Rb2TaNbF6 (Fm-3m)

This crystal was derived from RbVF3 (Pm-3m) by replacing V by Nb, then replacing 50% of the Nb by Ta in an ordered pattern.

How was it computed?
The geometry is from r2SCAN (our DFT code, 500 eV cutoff) under symmetry constraints. Values from the hybrid HSE06 (our DFT code), PBEsol (our DFT code) and the machine-learned potential PET-MAD-S 1.6 follow a separate relaxation.

Computing times, on virtual CPUs of a shared Intel Xeon server
Method | k-points | One run
r2SCAN (our DFT code) | 7×7×7 | 98 s on 1 CPU
PBEsol (our DFT code) | 7×7×7 | 64 s on 1 CPU
TPSS (VASP) | 7×7×7 | not given
OFR2 (VASP) | 7×7×7 | not given
HSE06 (our DFT code) | 7×7×7 | 2.3 min on 8 CPUs
PET-MAD-S 1.6 | n/a | 1.8 s on 1 CPU
One run is the wall time to compute the 10-atom cell from scratch, at fixed geometry with those k-points, plus any analysis of its bands, orbitals and charges, which differs between methods.

A machine-learned potential finds that this structure, once disturbed, distorts and gains at least 14 meV per atom. HSE06 tends to make a metal's bands too wide and its moments too large, so a GGA is often nearer to measurement. The density of states is a broadened average over interpolated bands, and can be 20% or more from the value at the Fermi level itself.

Where are the atoms?
{"space_group": "Fm-3m (No. 225)", "abc_angstrom": [8.647, 8.647, 8.647], "angles": [90, 90, 90], "sites": [["F", "24e", 0, 0, 0.258], ["Ta", "4b", 0, 0, 0.5], ["Nb", "4a", 0, 0, 0], ["Rb", "8c", 0.25, 0.25, 0.25]]}

What does the calculation predict?
Property | r2SCAN | HSE06 | PBEsol | PET-MAD-S 1.6
Formation energy (eV/atom) | −2.171 | −1.933 | −1.955 | −2.271
Volume per atom (Å³) | 16.16 | 16.37 | 15.82 | 15.97
Density of states within 0.4 eV of E_F (states/eV per atom) | 0.96 | 0.79 | 0.92 | n/a

It has no band gap in r2SCAN, and the states at the Fermi level are mainly Nb d and Ta d. It has none in HSE06 either. PBEsol+DMFT in the program w2dynamics has no result, as its moments came out too far above those with which the cell was relaxed.

What is known of its stability?
At 0 K, PBEsol finds almost no stiffness against one strain.